Relaxed structures: Co4NiCu2

Films of Co4NiCu2 with (11-20) faces were cut to different thicknesses. Each has the bulk's composition, and bare surfaces. Indices refer to the conventional cell of the ordered crystal (R-3m). The in-plane lattice was held at the bulk's, and all atoms relaxed.

The (11-20) surface of Co4NiCu2 (R-3m), 3.7 Å film, spin-polarized, relaxed in PBEsol:
21
Lattice="14.251 0 0 -0.4253 4.2428 0 0 0 15.4619" pbc="T T F"
Cu 1.964 0.934 6.519
Cu 11.861 3.309 6.519
Co 10.087 0.313 6.623
Co 7.989 1.507 6.615
Ni -0.213 2.121 6.602
Co 5.836 2.735 6.615
Co 3.738 3.93 6.623
Ni 0 0 7.731
Co 6.05 0.583 7.731
Cu 12.1 1.187 7.731
Co 3.954 1.852 7.731
Co 9.872 2.391 7.731
Cu 1.725 3.056 7.731
Co 7.776 3.66 7.731
Co 10.087 0.313 8.839
Co 7.989 1.507 8.847
Co 5.836 2.735 8.847
Co 3.738 3.93 8.839
Cu 1.964 0.934 8.943
Ni -0.213 2.121 8.86
Cu 11.861 3.309 8.943

The (11-20) surface of Co4NiCu2 (R-3m), 4.9 Å film, spin-polarized, relaxed in PBEsol:
28
Lattice="14.251 0 0 -0.4253 4.2428 0 0 0 16.6928" pbc="T T F"
Cu 1.958 0.903 6.516
Cu 11.868 3.34 6.516
Co 7.976 1.512 6.646
Ni -0.213 2.121 6.616
Co 5.849 2.73 6.646
Co 10.077 0.336 6.662
Co 3.749 3.907 6.662
Ni 0 0 7.695
Co 6.047 0.6 7.689
Cu 12.096 1.221 7.679
Co 3.946 1.795 7.678
Co 9.88 2.448 7.678
Cu 1.73 3.022 7.679
Co 7.779 3.643 7.689
Co 10.092 0.327 9.015
Cu 1.943 0.9 9.014
Co 7.992 1.521 9.004
Ni -0.213 2.121 8.998
Co 5.834 2.721 9.004
Cu 11.883 3.343 9.014
Co 3.734 3.916 9.015
Co 6.062 0.609 10.047
Co 3.962 1.785 10.031
Co 9.864 2.458 10.031
Co 7.764 3.634 10.047
Ni 0 0 10.077
Cu 12.081 1.219 10.177
Cu 1.745 3.024 10.177

The (11-20) surface of Co4NiCu2 (R-3m), 6.2 Å film, spin-polarized, relaxed in PBEsol:
35
Lattice="14.251 0 0 -0.4253 4.2428 0 0 0 17.9237" pbc="T T F"
Cu 1.966 0.922 6.503
Cu 11.86 3.321 6.503
Co 10.068 0.305 6.639
Co 7.975 1.505 6.626
Ni -0.213 2.121 6.621
Co 5.851 2.737 6.626
Co 3.758 3.938 6.639
Ni 0 0 7.688
Co 6.052 0.601 7.705
Cu 12.088 1.203 7.672
Co 3.961 1.829 7.699
Co 9.865 2.414 7.699
Cu 1.738 3.04 7.672
Co 7.774 3.642 7.705
Co 10.097 0.323 8.962
Cu 1.947 0.911 8.962
Co 8.001 1.518 8.962
Ni -0.213 2.121 8.962
Co 5.825 2.725 8.962
Cu 11.879 3.331 8.962
Co 3.728 3.92 8.962
Ni 0 0 10.235
Co 6.052 0.601 10.219
Co 3.961 1.829 10.224
Co 9.865 2.414 10.224
Co 7.774 3.642 10.219
Cu 12.088 1.203 10.252
Cu 1.738 3.04 10.252
Co 10.068 0.305 11.285
Co 7.975 1.505 11.298
Ni -0.213 2.121 11.303
Co 5.851 2.737 11.298
Co 3.758 3.938 11.285
Cu 1.966 0.922 11.421
Cu 11.86 3.321 11.421
